Computed properties of BiCu3S3 (R-3)

BiCu3S3 was built from ScCu3S3 (R-3) by replacing Sc by Bi.

Method
The geometry is from PBEsol (VASP, 500 eV cutoff) under symmetry constraints. Single-point runs followed with r2SCAN (GPAW). Values from the machine-learned potential MACE-MPA-0 follow a separate relaxation.

Computing times, on virtual CPUs of a shared server
Method | k-points | One run
PBEsol (VASP) | 6×6×6 | not given
r2SCAN (GPAW) | 6×6×6 | 12 min on 8 CPUs
MACE-MPA-0 | n/a | under 1 s on 1 CPU
One run is the wall time to compute the 14-atom cell from scratch, at fixed geometry with those k-points, plus any analysis of its bands, orbitals and charges, which differs between methods.

Spin-orbit coupling is left out of the properties listed below, though the crystal holds Bi. The formation energy's elemental references include the S8 molecule. In PBEsol, the valence edge lies off the points of symmetry and was only roughly located, which at times puts the hole mass 10% or more off.

Structure
The crystal is trigonal, R-3 (No. 148, hexagonal axes), with a = 6.656 Å, c = 19.656 Å. Its sites are S 18f (0.3405, 0.0117, 0.2460); Bi 6c (0, 0, 0.3348); Cu 18f (0.0047, 0.3511, 0.1265).

Stability
At 0 K, MACE-MPA-0 finds no imaginary vibration at the zone centre.

Properties
Property | Method and value
Band gap (eV) | PBEsol gives 0.63, r2SCAN gives 0.92
Formation energy (eV/atom) | PBEsol gives −0.224, MACE-MPA-0 gives −0.195
Volume per atom (Å³) | PBEsol gives 17.96, MACE-MPA-0 gives 19.18
Bulk modulus (GPa) | MACE-MPA-0 gives 49
Harmonic-mean electron mass (m_e) | PBEsol gives 0.200
Harmonic-mean hole mass (m_e) | PBEsol gives 1.02

In PBEsol the gap is nearly direct; the valence edge is mainly Cu d and S p. With 7×7×7 k-points in place of 6×6×6, PBEsol gives a harmonic-mean hole mass of 1.17 m_e.

Experiment
A sample of this composition has been made, with a cell that fits P212121 (Yue et al., 2025).